Relaxed structures: AgRhS2

The crystal structure of AgRhS2 was changed from R-3m to R3m or P3m1. The composition was held, and the atoms and the lattice relaxed within each structure's symmetry.

AgRhS2 (R-3m), relaxed in SOGGA (VASP):
{"group": "R-3m", "cell": {"a": 3.489, "c": 21.082}, "sites": [["Ag", "3a", 0, 0, 0], ["Rh", "3b", 0, 0, 0.5], ["S", "6c", 0, 0, 0.1108]]}

AgRhS2 (R-3m), relaxed in SCAN (VASP):
{"group": "R-3m", "cell": {"a": 3.53, "c": 21.313}, "sites": [["Ag", "3a", 0, 0, 0], ["Rh", "3b", 0, 0, 0.5], ["S", "6c", 0, 0, 0.1107]]}

AgRhS2 (R3m), unstable to distortion according to a learned potential, relaxed in PBEsol (Quantum ESPRESSO):
{"group": "R3m", "cell": {"a": 3.532, "c": 19.554}, "sites": [["Ag", "3a", 0, 0, 0.0006], ["Rh", "3a", 0, 0, 0.1534], ["S", "3a", 0, 0, 0.4228], ["S", "3a", 0, 0, 0.8786]]}

AgRhS2 (R3m), unstable to distortion according to a learned potential, relaxed in r2SCAN (VASP):
{"group": "R3m", "cell": {"a": 3.545, "c": 19.994}, "sites": [["Ag", "3a", 0, 0, 0.9995], ["Rh", "3a", 0, 0, 0.1538], ["S", "3a", 0, 0, 0.4231], ["S", "3a", 0, 0, 0.879]]}

AgRhS2 (R3m), unstable to distortion according to a learned potential, relaxed in SOGGA (VASP):
{"group": "R3m", "cell": {"a": 3.51, "c": 19.46}, "sites": [["Ag", "3a", 0, 0, 0.0007], ["Rh", "3a", 0, 0, 0.1533], ["S", "3a", 0, 0, 0.4227], ["S", "3a", 0, 0, 0.8787]]}

AgRhS2 (R3m), unstable to distortion according to a learned potential, relaxed in SCAN (VASP):
{"group": "R3m", "cell": {"a": 3.544, "c": 19.888}, "sites": [["Ag", "3a", 0, 0, 0.0002], ["Rh", "3a", 0, 0, 0.8463], ["S", "3a", 0, 0, 0.1212], ["S", "3a", 0, 0, 0.5768]]}

AgRhS2 (P3m1), unstable to distortion according to a learned potential, relaxed in PBEsol (Quantum ESPRESSO):
{"group": "P3m1", "cell": {"a": 3.459, "c": 6.761}, "sites": [["Ag", "1a", 0, 0, 0.0007], ["Rh", "1b", "1/3", "2/3", 0.4731], ["S", "1a", 0, 0, 0.6456], ["S", "1c", "2/3", "1/3", 0.2734]]}

AgRhS2 (P3m1), unstable to distortion according to a learned potential, relaxed in r2SCAN (VASP):
{"group": "P3m1", "cell": {"a": 3.501, "c": 6.819}, "sites": [["Ag", "1a", 0, 0, 0.0004], ["Rh", "1b", "1/3", "2/3", 0.4721], ["S", "1a", 0, 0, 0.6449], ["S", "1c", "2/3", "1/3", 0.2752]]}

AgRhS2 (P3m1), unstable to distortion according to a learned potential, relaxed in SOGGA (VASP):
{"group": "P3m1", "cell": {"a": 3.432, "c": 6.742}, "sites": [["Ag", "1a", 0, 0, 0.0008], ["Rh", "1b", "1/3", "2/3", 0.4732], ["S", "1a", 0, 0, 0.6463], ["S", "1c", "2/3", "1/3", 0.2725]]}

AgRhS2 (P3m1), unstable to distortion according to a learned potential, relaxed in SCAN (VASP):
{"group": "P3m1", "cell": {"a": 3.501, "c": 6.776}, "sites": [["Ag", "1a", 0, 0, 0.0008], ["Rh", "1b", "1/3", "2/3", 0.4718], ["S", "1a", 0, 0, 0.645], ["S", "1c", "2/3", "1/3", 0.2751]]}
